Monoclinic Sr3Mg2Ni8Sn from first principles

The starting structure is that of Sr3Au8Sn3 (C2/m), with Au replaced by Ni, and the Sn on one of its sites replaced by Mg.

VASP relaxed the atoms and the lattice in PBE, with PBE PAW potentials (Mg, Ni_pv, Sr_sv, Sn_d), a 520 eV cutoff, Gaussian smearing of 0.1 eV and 7×7×7 k-points along the computed cell's own vectors. The spins are collinear and spin–orbit coupling is left out, so no moment has an orbital part. An atom's moment is the part within a sphere round it, so the atoms' moments needn't add up to the cell's.

Computing times, on virtual CPUs of a shared server
Method | k-points | Work | Runs | Total CPU time
PBE (VASP) | 7×7×7 | 1 cell of 14 atoms, relaxed | 6 | 52 h
A total includes any relaxation, mostly from another method's geometry, and further runs for band edges, spin states, other properties or references, whose cells and meshes can differ.

The atoms moved far, or the cell changed much in shape, as it relaxed. So its bonds may not be those of the starting structure. The PBE formation energy is against the pure elements, each relaxed by the same method, and has no fitted corrections. In a test on known compounds, such values lay typically 0.05 eV per atom from measured enthalpies, and over 0.18 in one case of ten. It doesn't show whether the crystal is stable against other compounds.

Property | Method and value
Net spin moment of the 14-atom cell | PBE gives 0.00 μB
Formation energy | PBE gives −0.077 eV/atom
Volume | PBE gives 18.93 Å³ per atom

In PBE the state given has no atom with a moment of 0.1 μB or more, and no gap or one of under 0.1 eV. Its spins started with sizes of 1.5 μB on Ni. The crystal was first relaxed from a start with parallel spins, and two other patterns of signs were then tried at that geometry. Both ended with much the same moments as the first. An order that wasn't tried may lie lower. The relaxation kept the symmetry of the atoms and their starting spins. Any distortions of under 0.02 Å were then averaged out.

The crystal is monoclinic (C2/m). Its 14-atom cell in POSCAR format:
Sr3Mg2Ni8Sn
1.0
0 -4.0464 0
-8.994 2.0232 0.2175
-3.066 2.0232 -7.2092
Mg Ni Sr Sn
2 8 3 1
Direct
0.6842 0.0166 0.3518
0.3158 0.9834 0.6482
0.0858 0.3352 0.8364
0.9142 0.6648 0.1636
0.8874 0.1942 0.5805
0.1126 0.8058 0.4195
0.5167 0.7133 0.3202
0.4833 0.2867 0.6798
0.3703 0.742 0.9986
0.6297 0.258 0.0014
0.2993 0.3677 0.2309
0.7007 0.6323 0.7691
0 0 0
0 0.5 0.5

Spin moments in μB, in the same order of atoms:
PBE: 0.00 0.00 0.00 0.00 0.00 0.00 0.00 0.00 0.00 0.00 0.00 0.00 0.00 0.00